Relaxed structures: LaSc2RuO6

The amount of Zr in LaSc2RuO6 was varied, by putting it in place of one Sc atom (site 2 of 2) in cells of 40 and 20 atoms. In each cell the atoms and the lattice relaxed.

Zr substituting for Sc (site 2 of 2) in LaSc2RuO6 (R3), 12.5% Zr, spin-polarized, relaxed in PBEsol:
{"group": "R3", "cell": {"a": 10.92, "c": 14.448}, "sites": [["La", "3a", 0, 0, 0.9807], ["La", "9b", 0.0146, 0.5058, 0.9817], ["O", "9b", 0.0028, 0.6758, 0.4561], ["O", "9b", 0.006, 0.1616, 0.1223], ["O", "9b", 0.0084, 0.1807, 0.4544], ["O", "9b", 0.0088, 0.2968, 0.9499], ["O", "9b", 0.0141, 0.8016, 0.9498], ["O", "9b", 0.0223, 0.8685, 0.6165], ["O", "9b", 0.1721, 0.0144, 0.7864], ["O", "9b", 0.1778, 0.1234, 0.2852], ["Ru", "3a", 0, 0, 0.5247], ["Ru", "9b", 0.1645, 0.3338, 0.8584], ["Sc", "3a", 0, 0, 0.2043], ["Sc", "9b", 0.0012, 0.5001, 0.7268], ["Sc", "9b", 0.0033, 0.505, 0.207], ["Zr", "3a", 0, 0, 0.722]]}

Zr substituting for Sc (site 2 of 2) in LaSc2RuO6 (R3), 25% Zr, spin-polarized, relaxed in PBEsol:
20
Lattice="0 0 5.4746 0 -4.7411 -2.7373 9.7805 -1.5804 -2.7373" pbc="T T T"
Sc 2.898 -4.741 -2.737
Ru 7.816 -4.741 -2.737
O 4.231 -3.12 -2.313
O 9.079 -3.596 -1.625
O 6.886 -1.599 -1.072
O 1.947 -4.578 -0.902
O 6.886 -4.871 -0.817
O 1.947 -1.671 -0.777
Sc 0.734 -3.161 0
La 3.877 -3.161 0
Sc 7.821 -3.161 0
O 9.079 -1.535 0.435
O 4.231 -5.184 1.121
O 9.079 -4.351 1.19
O 4.231 -1.178 1.191
O 1.947 -3.233 1.679
O 6.886 -3.013 1.889
Ru 2.919 -1.58 2.737
Zr 5.661 -1.58 2.737
La 9.052 -1.58 2.737
